Relaxed structures: TaSn2S6

In TaSn2S6, every Ta atom was replaced by Nb or W. Each began in the structure of TaSn2S6, and the atoms and the lattice relaxed within its symmetry.

TaSn2S6 (P-3m1), relaxed in rev-vdW-DF2 (VASP):
{"group": "P-3m1", "cell": {"a": 3.575, "c": 17.623}, "sites": [["S", "2d", "1/3", "2/3", 0.0818], ["S", "2d", "1/3", "2/3", 0.4157], ["S", "2d", "1/3", "2/3", 0.757], ["Sn", "2c", 0, 0, 0.3294], ["Ta", "1a", 0, 0, 0]]}

NbSn2S6 (P-3m1), relaxed in rev-vdW-DF2 (VASP):
{"group": "P-3m1", "cell": {"a": 3.578, "c": 17.543}, "sites": [["Nb", "1a", 0, 0, 0], ["S", "2d", "1/3", "2/3", 0.0826], ["S", "2d", "1/3", "2/3", 0.4155], ["S", "2d", "1/3", "2/3", 0.7579], ["Sn", "2c", 0, 0, 0.3289]]}
